Crystal record: In3Sc2P5 (R-3m)

This crystal was derived from In3Al2N5 (R-3m; itself made from InN by substitution) by replacing N by P, then replacing Al by Sc.

How was it computed?
The geometry is from r2SCAN (VASP, 520 eV cutoff) under symmetry constraints. Single-point runs followed with all-electron LDA (FLEUR). Values from PBEsol (VASP) and the machine-learned potential MACE-MPA-0 follow a separate relaxation.

Computing times, on virtual CPUs of a shared Intel Xeon server
Method | k-points | One run
r2SCAN (VASP) | 10×10×10 | not given
PBEsol (VASP) | 10×10×10 | not given
LDA (FLEUR) | 10×10×10 | 7.2 min on 6 CPUs
HSE06 (VASP) | 10×10×10 | not given
MACE-MPA-0 | n/a | under 1 s on 1 CPU
One run is the wall time to compute the 10-atom cell from scratch, at fixed geometry with those k-points, plus any analysis of its bands, orbitals and charges, which differs between methods. HSE06 (VASP) takes its exact exchange from every second k-point along each axis.

The formation energy's elemental references include orthorhombic P. The density of states is a broadened average over interpolated bands, and can be 20% or more from the value at the Fermi level itself.

What does the calculation predict?
Property | r2SCAN | PBEsol | MACE-MPA-0 | LDA
Formation energy (eV/atom) | −0.640 | −0.522 | −0.498 | n/a
Volume per atom (Å³) | 20.12 | 19.63 | 20.28 | n/a
Bulk modulus (GPa) | n/a | n/a | 86 | n/a
Density of states at E_F (states/eV per atom) | 0.17 | 0.22 | n/a | 0.24

It has no band gap in r2SCAN. It has none in HSE06 either.

What is known of its stability?
At 0 K, MACE-MPA-0 finds no imaginary vibration in a supercell of 40 atoms.

Where are the atoms?
data_In3Sc2P5
_symmetry_space_group_name_H-M 'R-3m'
_symmetry_Int_Tables_number 166
_cell_length_a 3.854
_cell_length_b 3.854
_cell_length_c 46.933
_cell_angle_alpha 90
_cell_angle_beta 90
_cell_angle_gamma 120
loop_
_atom_site_label
_atom_site_fract_x
_atom_site_fract_y
_atom_site_fract_z
P1 0 0 0.0987
P2 0 0 0.5
P3 0 0 0.2995
Sc1 0 0 0.3999
In1 0 0 0.2007
In2 0 0 0